Relaxed structures: Mn2FeNi

Films of Mn2FeNi with (100) faces were cut to different thicknesses. Each has the bulk's composition, and bare surfaces. The in-plane lattice was held at the bulk's, and all atoms relaxed.

The (100) surface of Mn2FeNi (I-4m2), 5.2 Å film, spin-polarized, relaxed in PBEsol (doubtful):
12
Lattice="7.0005 0 0 0 3.4987 0 0 0 16.4975" pbc="T T F"
Mn 1.643 0 6.471
Mn 3.588 1.749 6.507
Ni 5.288 0 6.598
Fe 6.958 1.749 6.586
Mn 0.079 0 8.249
Fe 3.491 0 8.249
Ni 1.773 1.749 8.249
Mn 5.207 1.749 8.249
Ni 5.288 0 9.9
Fe 6.958 1.749 9.912
Mn 1.643 0 10.026
Mn 3.588 1.749 9.991

The (100) surface of Mn2FeNi (I-4m2), 5.2 Å film, spin-polarized, relaxed in r2SCAN (doubtful):
12
Lattice="7.7958 0 0 0 3.6322 0 0 0 16.4975" pbc="T T F"
Mn 4.097 1.816 6.281
Fe 7.57 1.816 6.371
Mn 1.913 0 6.499
Ni 5.888 0 6.585
Mn 0 0 8.249
Fe 3.926 0 8.249
Ni 1.956 1.816 8.249
Mn 5.857 1.816 8.249
Ni 5.888 0 9.912
Mn 1.913 0 9.999
Fe 7.57 1.816 10.127
Mn 4.097 1.816 10.216

The (100) surface of Mn2FeNi (I-4m2), 7.0 Å film, spin-polarized, relaxed in PBEsol (doubtful):
16
Lattice="7.0005 0 0 0 3.4987 0 0 0 18.2463" pbc="T T F"
Mn 1.658 0 6.443
Mn 3.633 1.749 6.478
Ni 5.305 0 6.582
Fe 6.908 1.749 6.57
Fe 3.507 0 8.224
Ni 1.755 1.749 8.222
Mn 6.978 0 8.31
Mn 5.259 1.749 8.317
Mn 1.758 0 9.93
Mn 3.478 1.749 9.936
Ni 5.255 0 10.024
Fe 0.007 1.749 10.022
Fe 3.408 0 11.676
Ni 1.804 1.749 11.665
Mn 0.133 0 11.769
Mn 5.158 1.749 11.804

The (100) surface of Mn2FeNi (I-4m2), 7.0 Å film, spin-polarized, relaxed in r2SCAN (doubtful):
16
Lattice="7.7958 0 0 0 3.6322 0 0 0 18.2463" pbc="T T F"
Mn 4.15 1.816 6.243
Mn 1.874 0 6.386
Fe 7.536 1.816 6.411
Ni 5.92 0 6.63
Fe 3.913 0 8.112
Ni 1.958 1.816 8.067
Mn 7.781 0 8.246
Mn 5.846 1.816 8.372
Mn 1.948 0 9.875
Mn 3.883 1.816 10.001
Fe 0.015 1.816 10.134
Ni 5.856 0 10.179
Ni 2.022 1.816 11.616
Fe 3.638 0 11.835
Mn 5.772 1.816 11.861
Mn 0.252 0 12.003
